Relaxed structures: TiSTe

A uniaxial stress strained a sheet of TiSTe along a shortest lattice vector. Positive strain is tensile. The atoms and the rest of the lattice relaxed, so that the only stress is the imposed one.

A sheet of TiSTe, +1% uniaxial strain along a shortest lattice vector, relaxed in r2SCAN:
3
Lattice="-1.8237 -3.1197 0 3.6474 0 0 0 0 16.092" pbc="T T F"
Te 1.824 -3.115 6.504
Ti 0 -2.078 8.368
S 1.824 -1.046 9.556

A sheet of TiSTe, +2% uniaxial strain along a shortest lattice vector, relaxed in r2SCAN:
3
Lattice="-1.8418 -3.1121 0 3.6835 0 0 0 0 16.092" pbc="T T F"
Te 1.842 -3.102 6.51
Ti 0 -2.072 8.369
S 1.842 -1.05 9.549

A sheet of TiSTe, +3% uniaxial strain along a shortest lattice vector, relaxed in r2SCAN:
3
Lattice="-1.8598 -3.1048 0 3.7196 0 0 0 0 16.092" pbc="T T F"
Te 1.86 -3.09 6.515
Ti 0 -2.067 8.37
S 1.86 -1.053 9.543

A sheet of TiSTe, +3% uniaxial strain along a shortest lattice vector, other dimensions held, relaxed in r2SCAN:
3
Lattice="-1.8598 -3.1275 0 3.7196 0 0 0 0 16.092" pbc="T T F"
Te 1.86 -3.115 6.52
Ti 0 -2.083 8.371
S 1.86 -1.057 9.536
